Crystal record: AlLaSn (P63/mmc)

This crystal was derived from MgLaSn (P63/mmc) by replacing Mg by Al.

Our DFT code relaxed the cell in r2SCAN, with our DFT code's soft PAW datasets, plane waves to 500 eV, Gaussian smearing of 0.1 eV. A copy was also relaxed with the hybrid HSE06 (our DFT code).

Computing times, on virtual CPUs of a shared AMD EPYC server
Method | k-points | One run
r2SCAN (our DFT code) | 9×9×5 | 30 s on 1 CPU
OFR2 (VASP) | 9×9×5 | not given
r2SCAN+SOC (our DFT code) | 9×9×5 | 41 s on 1 CPU
HSE06 (our DFT code) | 7×7×4 | 22 s on 4 CPUs
One run is the wall time to compute the 6-atom cell from scratch, at fixed geometry with those k-points, plus any analysis of its bands, orbitals and charges, which differs between methods.

The cell's proportions changed by 25% as it relaxed. The plasma energy is the unscreened one, from the bands' slopes on the Fermi surface, which was sampled on a fine grid of its own, and not on the k-mesh. It is not the plasmon's energy, which is shifted by transitions between bands. Among metals that have been measured, Drude fits to optical data mostly come within 10% of such values for simple and noble metals. They are up to about 40% lower for transition metals and their compounds, and lower still for strongly correlated ones. The mean over directions is a root mean square, and can be far from the value in any one direction: here the values in the basal plane and along c differ by a factor of up to 1.5. The product ρλ of resistivity and mean free path follows from the Fermi surface alone, which was sampled on a fine grid of its own, and not on the k-mesh. It assumes one mean free path λ for all electrons, and gives neither ρ nor λ by itself. The smaller it is, the less resistivity a thin film's or wire's surfaces add. As a guide to real films it is rough: among metals that have been measured, fits to resistivity against thickness match it for some, and are larger for most, at times tenfold. The mean over directions is a harmonic one, and can be far from the value in any one direction: here the values in the basal plane and along c differ by a factor of up to 2.0. HSE06 tends to make a metal's bands too wide and its moments too large, so a GGA is often nearer to measurement.

data_AlLaSn
_symmetry_space_group_name_H-M 'P63/mmc'
_symmetry_Int_Tables_number 194
_cell_length_a 4.571
_cell_length_b 4.571
_cell_length_c 8.912
_cell_angle_alpha 90
_cell_angle_beta 90
_cell_angle_gamma 120
loop_
_atom_site_label
_atom_site_fract_x
_atom_site_fract_y
_atom_site_fract_z
Al1 0.3333 0.6667 0.25
Sn1 0.6667 0.3333 0.25
La1 0 0 0

Method | Formation energy (eV/atom) | Volume per atom (Å³) | Drude plasma energy (mean over directions), in eV | Resistivity times mean free path, ρλ (mean over directions), in 10⁻¹⁶ Ω m²
r2SCAN | −0.673 | 26.88 | 2.05 | 63.2
HSE06 | −0.706 | 26.47 | n/a | n/a

It has no band gap in r2SCAN. It has none in HSE06 either.

At 0 K, PBEsol in our DFT code finds it unstable, with imaginary vibration at the zone centre (down to 29i cm⁻¹).